Computed properties of TaNbCr3Co (P2/m)

TaNbCr3Co was built from Nb2Cr3Co (R-3m) by making a 1 + 1 superlattice of Nb and Ta (11-20) planes ({110} on the underlying cubic axes).

How was it computed?
Structure relaxed by PBEsol in our DFT code. Also run on that structure: r2SCAN (VASP) and SOGGA (VASP). Relaxed separately: the machine-learned potential MACE-MPA-0.

Computing times, on virtual CPUs of a shared AMD EPYC server
Method | k-points | One run
PBEsol (our DFT code) | 7×6×5 | 65 s on 4 CPUs
SOGGA (VASP) | 7×6×5 | not given
r2SCAN (VASP) | 7×6×5 | not given
MACE-MPA-0 | n/a | under 1 s on 1 CPU
PBEsol+DMFT (w2dynamics) | 8×8×6 | not given
One run is the wall time to compute the 12-atom cell from scratch, at fixed geometry with those k-points, plus any analysis of its bands, orbitals and charges, which differs between methods. DMFT's k-points and times are for primitive cells, which can have fewer atoms, and one run covers its bands and all the iterations of its loop.

SOGGA is a GGA for solids, which keeps the gradient expansion to second order. The density of states is a broadened average over interpolated bands, and can be 20% or more from the value at the Fermi level itself. The spins were started parallel, and another order may lie lower. The k-mesh alone can make changes of about 3% in the density of states, so its trend here is hardly resolved.

Where are the atoms?
Monoclinic, P2/m (No. 10), with a = 4.903 Å, b = 4.723 Å, c = 6.809 Å, β = 92.9°
Cr 4o (0.251, 0.249, 0.749), 1d (1/2, 0, 0), 1f (0, 1/2, 1/2)
Co 1a (0, 0, 0), 1h (1/2, 1/2, 1/2)
Ta 2m (0.248, 0, 0.375)
Nb 2n (0.251, 1/2, 0.124)

What does the calculation predict?
Property | Method and value
Formation energy (eV/atom) | PBEsol gives −0.095, MACE-MPA-0 gives −0.103
Spin moment per atom (μB) | PBEsol gives 0.06, r2SCAN gives 0.47, SOGGA gives 0.14
Volume per atom (Å³) | PBEsol gives 13.12, MACE-MPA-0 gives 13.64
Bulk modulus (GPa) | MACE-MPA-0 gives 198
Density of states within 0.4 eV of E_F (states/eV per atom) | PBEsol gives 1.33, r2SCAN gives 0.89, SOGGA gives 1.31

It has no band gap in PBEsol, and the states at the Fermi level are mainly Cr d and Co d. The hybrid HSE06 in our DFT code has no result, as its electronic state failed the program's own checks. Dynamical mean-field theory (PBEsol+DMFT in w2dynamics; U = 7.3 eV and J = 0.88 eV on Co d; U = 4.5 eV and J = 0.7 eV on Cr d; U = 3 eV and J = 0.48 eV on Nb d) describes the paramagnet at 600 K. Such results depend on U and J. The paramagnet is a Fermi liquid. It has a mass enhancement of 1.3 and no large unscreened d moment.

What is known of its stability?
At 0 K, MACE-MPA-0 finds it unstable, with imaginary vibration at the zone centre (down to 40i cm⁻¹).